Relaxed structures: LuPtAl

One point defect at a time was put into LuPtAl: Lu vacancy; C interstitial. The perfect cell has 24 atoms. Its lattice was held, and the atoms relaxed.

A neutral Lu vacancy in LuPtAl (Pnma), 24-atom cell, relaxed in r2SCAN:
23
Lattice="-6.7321 4.3518 0 6.7321 4.3518 0 0 -4.3518 -7.6627" pbc="T T T"
Al 4.294 1.088 -7.326
Al -2.405 1.088 -7.187
Pt -4.912 1.088 -6.74
Pt 1.849 1.088 -6.7
Lu -0.177 -1.097 -6.273
Lu -0.177 3.273 -6.273
Lu -3.566 3.21 -5.156
Lu 3.166 3.318 -5.156
Pt -1.515 1.088 -4.793
Pt 5.114 1.088 -4.768
Al 0.961 1.088 -4.309
Al 0.937 5.44 -4.287
Al -1.009 -1.064 -3.353
Al -1.009 3.239 -3.353
Pt 1.488 3.228 -2.909
Pt -5.244 3.299 -2.909
Lu 3.54 1.088 -2.445
Lu 0.172 1.088 -1.383
Lu 0.283 5.44 -1.371
Pt 4.972 3.225 -0.905
Pt -1.76 3.303 -0.905
Al -4.277 3.229 -0.504
Al 2.455 3.299 -0.504

A neutral Lu vacancy in LuPtAl (Pnma), 24-atom cell, relaxed in PBEsol:
23
Lattice="-6.6835 4.3283 0 6.6835 4.3283 0 0 -4.3283 -7.639" pbc="T T T"
Al 4.276 1.082 -7.294
Al -2.371 1.082 -7.163
Pt -4.877 1.082 -6.726
Pt 1.826 1.082 -6.686
Lu -0.176 -1.092 -6.252
Lu -0.176 3.256 -6.252
Lu -3.541 3.201 -5.149
Lu 3.143 3.292 -5.149
Pt -1.515 1.082 -4.767
Pt 5.081 1.082 -4.746
Al 0.962 1.082 -4.295
Al 0.955 5.41 -4.27
Al -1.02 -1.051 -3.339
Al -1.02 3.215 -3.339
Pt 1.482 3.213 -2.907
Pt -5.201 3.28 -2.907
Lu 3.515 1.082 -2.437
Lu 0.175 1.082 -1.376
Lu 0.272 5.41 -1.371
Pt 4.94 3.208 -0.897
Pt -1.743 3.284 -0.897
Al -4.259 3.209 -0.507
Al 2.425 3.283 -0.507

A neutral C interstitial in LuPtAl (Pnma), 24-atom cell, relaxed in r2SCAN:
25
Lattice="-6.7321 4.3518 0 6.7321 4.3518 0 0 -4.3518 -7.6627" pbc="T T T"
Al -2.369 1.088 -7.209
Al 4.308 1.088 -7.11
Pt -4.924 1.088 -6.822
Pt 1.774 1.088 -6.826
Lu -0.184 -1.065 -6.293
Lu -0.184 3.241 -6.293
Lu -3.523 3.142 -5.204
Lu 3.209 3.386 -5.204
C 3.123 1.088 -4.967
Pt -1.442 1.088 -4.694
Pt 5.276 1.088 -4.709
Al 0.988 5.44 -4.352
Al 1.164 1.088 -4.311
Al -0.983 -1.092 -3.344
Al -0.983 3.268 -3.344
Pt -5.214 3.223 -2.888
Pt 1.518 3.304 -2.888
Lu 3.488 1.088 -2.511
Lu -3.196 1.088 -2.407
Lu 0.129 1.088 -1.425
Lu 0.118 5.44 -1.435
Pt -1.871 3.25 -0.886
Pt 4.861 3.278 -0.886
Al -4.392 3.25 -0.469
Al 2.34 3.278 -0.469

A neutral C interstitial in LuPtAl (Pnma), 24-atom cell, relaxed in PBEsol:
25
Lattice="-6.6835 4.3283 0 6.6835 4.3283 0 0 -4.3283 -7.639" pbc="T T T"
Al -2.339 1.082 -7.183
Al 4.293 1.082 -7.097
Pt -4.892 1.082 -6.804
Pt 1.769 1.082 -6.789
Lu -0.181 -1.062 -6.271
Lu -0.182 3.226 -6.271
Lu -3.5 3.118 -5.188
Lu 3.184 3.374 -5.188
C 3.101 1.082 -4.959
Pt -1.432 1.082 -4.682
Pt 5.227 1.082 -4.7
Al 1.147 1.082 -4.289
Al 0.988 5.41 -4.337
Al -0.99 -1.09 -3.333
Al -0.99 3.254 -3.333
Pt -5.173 3.206 -2.883
Pt 1.511 3.287 -2.883
Lu 3.46 1.082 -2.503
Lu -3.171 1.082 -2.405
Lu 0.13 1.082 -1.415
Lu 0.122 5.41 -1.425
Pt -1.851 3.233 -0.883
Pt 4.833 3.26 -0.883
Al -4.369 3.228 -0.469
Al 2.315 3.264 -0.469
